Crystal record: K3RhO4 (I4/mmm)

K3RhO4 was modelled from Cs3IrO4 (I4/mmm) by replacing Ir by Rh, then replacing Cs by K.

Method
VASP relaxed the cell in r2SCAN, with PBE PAW potentials (O, K_sv, Rh_pv), a 520 eV cutoff, Gaussian smearing of 0.1 eV. That geometry also served for vdW-DF2 (VASP). A copy was also relaxed with PBEsol (Quantum ESPRESSO) and the machine-learned potential MACE-MPA-0.

Computing times, on virtual CPUs of a shared Intel Xeon server
Method | k-points | One run
r2SCAN (VASP) | 8×8×8 | not given
PBEsol (Quantum ESPRESSO) | 8×8×8 | 3.9 min on 8 CPUs
vdW-DF2 (VASP) | 8×8×8 | not given
HSE06 (VASP) | 6×6×6 | not given
MACE-MPA-0 | n/a | under 1 s on 1 CPU
PBEsol+DMFT (w2dynamics) | 8×8×8 | not given
One run is the wall time to compute the 8-atom cell from scratch, at fixed geometry with those k-points, plus any analysis of its bands, orbitals and charges, which differs between methods. HSE06 (VASP) takes its exact exchange from every second k-point along each axis. DMFT's k-points and times are for primitive cells, which can have fewer atoms, and one run covers its bands and all the iterations of its loop.

r2SCAN tends to overstate a metal's moments. r2SCAN often misses the gap of magnetic compounds like this one. vdW-DF2 is the second nonlocal van der Waals functional, made for molecules. The density of states is a broadened average over interpolated bands, and can be 20% or more from the value at the Fermi level itself. The spins were started parallel, and another order may lie lower.

Properties
Property | Method and value
Formation energy (eV/atom) | r2SCAN gives −1.260, PBEsol gives −1.119, MACE-MPA-0 gives −1.240
Spin moment per atom (μB) | r2SCAN gives 0.25, PBEsol gives 0.25, vdW-DF2 gives 0.25
Volume per atom (Å³) | r2SCAN gives 17.37, PBEsol gives 17.06, MACE-MPA-0 gives 18.48
Bulk modulus (GPa) | MACE-MPA-0 gives 35
Density of states at E_F (states/eV per atom) | r2SCAN gives 0.28, PBEsol gives 0.56, vdW-DF2 gives 0.51

It has no band gap in r2SCAN, and the states at the Fermi level are mainly O p and Rh d. Dynamical mean-field theory (PBEsol+DMFT in w2dynamics; U = 4.5 eV and J = 0.67 eV on Rh d; a static U of 8 eV on O p) describes the paramagnet at 600 K. Such results depend on U and J, and some true Mott insulators stay metals. The paramagnet is a semimetal, or has a gap too narrow to survive at this temperature. It has no large unscreened d moment.

Stability
At 0 K, MACE-MPA-0 finds it unstable, with imaginary vibration at the zone centre (down to 32i cm⁻¹).

Structure
The crystal is tetragonal, I4/mmm (No. 139), with a = 6.304 Å, c = 6.993 Å. Its sites are O 8h (0.292, 0.292, 0); K 2a (0, 0, 0), 4d (0, 1/2, 1/4); Rh 2b (0, 0, 1/2).